Relaxed structures: TaFe2Al

Biaxial strain was applied to TaFe2Al in the (110) plane. Positive strain is tensile. The atoms and the rest of the lattice relaxed, so that the only stress is the imposed one.

TaFe2Al (Fm-3m), relaxed in r2SCAN (VASP):
{"group": "Fm-3m", "cell": {"a": 5.866}, "sites": [["Al", "4b", 0, 0, 0.5], ["Fe", "8c", 0.25, 0.25, 0.25], ["Ta", "4a", 0, 0, 0]]}

TaFe2Al (Fm-3m), relaxed in mBEEF (VASP):
{"group": "Fm-3m", "cell": {"a": 5.831}, "sites": [["Al", "4b", 0, 0, 0.5], ["Fe", "8c", 0.25, 0.25, 0.25], ["Ta", "4a", 0, 0, 0]]}

TaFe2Al (Fm-3m), relaxed in MS2 (GPAW):
{"group": "Fm-3m", "cell": {"a": 5.867}, "sites": [["Al", "4b", 0, 0, 0.5], ["Fe", "8c", 0.25, 0.25, 0.25], ["Ta", "4a", 0, 0, 0]]}

TaFe2Al (Fm-3m), +0.8% biaxial strain in the (110) plane, relaxed in r2SCAN (VASP):
{"group": "Immm", "cell": {"a": 4.129, "b": 4.181, "c": 5.913}, "sites": [["Al", "2c", 0, 0, 0.5], ["Fe", "4j", 0, 0.5, 0.2498], ["Ta", "2a", 0, 0, 0]]}

TaFe2Al (Fm-3m), +0.8% biaxial strain in the (110) plane, relaxed in PBEsol (VASP):
{"group": "Immm", "cell": {"a": 4.112, "b": 4.166, "c": 5.892}, "sites": [["Al", "2c", 0, 0, 0.5], ["Fe", "4j", 0, 0.5, 0.2498], ["Ta", "2a", 0, 0, 0]]}

TaFe2Al (Fm-3m), +0.8% biaxial strain in the (110) plane, relaxed in mBEEF (VASP):
{"group": "Immm", "cell": {"a": 4.105, "b": 4.156, "c": 5.878}, "sites": [["Al", "2c", 0, 0, 0.5], ["Fe", "4j", 0, 0.5, 0.2498], ["Ta", "2a", 0, 0, 0]]}

TaFe2Al (Fm-3m), +0.8% biaxial strain in the (110) plane, relaxed in MS2 (GPAW):
{"group": "Immm", "cell": {"a": 4.132, "b": 4.181, "c": 5.913}, "sites": [["Al", "2c", 0, 0, 0.5], ["Fe", "4j", 0, 0.5, 0.2498], ["Ta", "2a", 0, 0, 0]]}

TaFe2Al (Fm-3m), +1.6% biaxial strain in the (110) plane, relaxed in r2SCAN (VASP):
{"group": "Immm", "cell": {"a": 4.11, "b": 4.214, "c": 5.96}, "sites": [["Al", "2c", 0, 0, 0.5], ["Fe", "4j", 0, 0.5, 0.2496], ["Ta", "2a", 0, 0, 0]]}

TaFe2Al (Fm-3m), +1.6% biaxial strain in the (110) plane, relaxed in PBEsol (VASP):
{"group": "Immm", "cell": {"a": 4.091, "b": 4.199, "c": 5.939}, "sites": [["Al", "2c", 0, 0, 0.5], ["Fe", "4j", 0, 0.5, 0.2497], ["Ta", "2a", 0, 0, 0]]}

TaFe2Al (Fm-3m), +1.6% biaxial strain in the (110) plane, relaxed in mBEEF (VASP):
{"group": "Immm", "cell": {"a": 4.087, "b": 4.189, "c": 5.925}, "sites": [["Al", "2c", 0, 0, 0.5], ["Fe", "4j", 0, 0.5, 0.2497], ["Ta", "2a", 0, 0, 0]]}

TaFe2Al (Fm-3m), +1.6% biaxial strain in the (110) plane, relaxed in MS2 (GPAW):
{"group": "Immm", "cell": {"a": 4.114, "b": 4.214, "c": 5.96}, "sites": [["Al", "2c", 0, 0, 0.5], ["Fe", "4j", 0, 0.5, 0.2496], ["Ta", "2a", 0, 0, 0]]}

TaFe2Al (Fm-3m), +2.4% biaxial strain in the (110) plane, relaxed in r2SCAN (VASP):
{"group": "Immm", "cell": {"a": 4.091, "b": 4.248, "c": 6.007}, "sites": [["Al", "2c", 0, 0, 0.5], ["Fe", "4j", 0, 0.5, 0.2495], ["Ta", "2a", 0, 0, 0]]}

TaFe2Al (Fm-3m), +2.4% biaxial strain in the (110) plane, relaxed in PBEsol (VASP):
{"group": "Immm", "cell": {"a": 4.07, "b": 4.233, "c": 5.986}, "sites": [["Al", "2c", 0, 0, 0.5], ["Fe", "4j", 0, 0.5, 0.2495], ["Ta", "2a", 0, 0, 0]]}

TaFe2Al (Fm-3m), +2.4% biaxial strain in the (110) plane, relaxed in mBEEF (VASP):
{"group": "Immm", "cell": {"a": 4.069, "b": 4.222, "c": 5.971}, "sites": [["Al", "2c", 0, 0, 0.5], ["Fe", "4j", 0, 0.5, 0.2495], ["Ta", "2a", 0, 0, 0]]}

TaFe2Al (Fm-3m), +2.4% biaxial strain in the (110) plane, relaxed in MS2 (GPAW):
{"group": "Immm", "cell": {"a": 4.096, "b": 4.248, "c": 6.007}, "sites": [["Al", "2c", 0, 0, 0.5], ["Fe", "4j", 0, 0.5, 0.2494], ["Ta", "2a", 0, 0, 0]]}

TaFe2Al (Fm-3m), +2.4% biaxial strain in the (110) plane, other dimensions held, relaxed in r2SCAN (VASP):
{"group": "Immm", "cell": {"a": 4.148, "b": 4.248, "c": 6.007}, "sites": [["Al", "2c", 0, 0, 0.5], ["Fe", "4j", 0, 0.5, 0.2497], ["Ta", "2a", 0, 0, 0]]}

TaFe2Al (Fm-3m), +2.4% biaxial strain in the (110) plane, other dimensions held, relaxed in PBEsol (VASP):
{"group": "Immm", "cell": {"a": 4.133, "b": 4.233, "c": 5.986}, "sites": [["Al", "2c", 0, 0, 0.5], ["Fe", "4j", 0, 0.5, 0.2497], ["Ta", "2a", 0, 0, 0]]}

TaFe2Al (Fm-3m), +2.4% biaxial strain in the (110) plane, other dimensions held, relaxed in mBEEF (VASP):
{"group": "Immm", "cell": {"a": 4.123, "b": 4.222, "c": 5.971}, "sites": [["Al", "2c", 0, 0, 0.5], ["Fe", "4j", 0, 0.5, 0.2497], ["Ta", "2a", 0, 0, 0]]}

TaFe2Al (Fm-3m), +2.4% biaxial strain in the (110) plane, other dimensions held, relaxed in MS2 (GPAW):
{"group": "Immm", "cell": {"a": 4.148, "b": 4.248, "c": 6.007}, "sites": [["Al", "2c", 0, 0, 0.5], ["Fe", "4j", 0, 0.5, 0.2496], ["Ta", "2a", 0, 0, 0]]}
